Relaxed structures: TiMoS4

One point defect at a time was put into TiMoS4: S vacancy (next to 3 Mo); Mo-on-S antisite (next to 3 Mo). The perfect cell has 24 atoms. Its lattice was held, and the atoms relaxed.

A neutral S vacancy (next to 3 Mo) in TiMoS4 (P-6m2), 24-atom cell, relaxed in rev-vdW-DF2 (VASP):
{"group": "P3m1", "cell": {"a": 6.477, "c": 12.115}, "sites": [["Mo", "1c", "2/3", "1/3", 0.9994], ["Mo", "3d", 0.166, 0.3319, 0.0011], ["S", "1a", 0, 0, 0.8773], ["S", "1c", "2/3", "1/3", 0.3743], ["S", "1c", "2/3", "1/3", 0.6268], ["S", "3d", 0.0066, 0.5033, 0.873], ["S", "3d", 0.1656, 0.3311, 0.6248], ["S", "3d", 0.1678, 0.3356, 0.3725], ["S", "3d", 0.5014, 0.0028, 0.127], ["Ti", "1a", 0, 0, 0.493], ["Ti", "3d", 0.0001, 0.5001, 0.5013]]}

A neutral Mo-on-S antisite (next to 3 Mo) in TiMoS4 (P-6m2), 24-atom cell, relaxed in rev-vdW-DF2 (VASP):
{"group": "P3m1", "cell": {"a": 6.477, "c": 12.115}, "sites": [["Mo", "1a", 0, 0, 0.2228], ["Mo", "1c", "2/3", "1/3", 0.0087], ["Mo", "3d", 0.1656, 0.3311, 0.0155], ["S", "1a", 0, 0, 0.8916], ["S", "1c", "2/3", "1/3", 0.3579], ["S", "1c", "2/3", "1/3", 0.6094], ["S", "3d", 0.0054, 0.5027, 0.8847], ["S", "3d", 0.1621, 0.3243, 0.3497], ["S", "3d", 0.167, 0.3339, 0.6052], ["S", "3d", 0.5042, 0.0084, 0.1375], ["Ti", "1a", 0, 0, 0.4821], ["Ti", "3d", 0.5027, 0.0053, 0.4833]]}
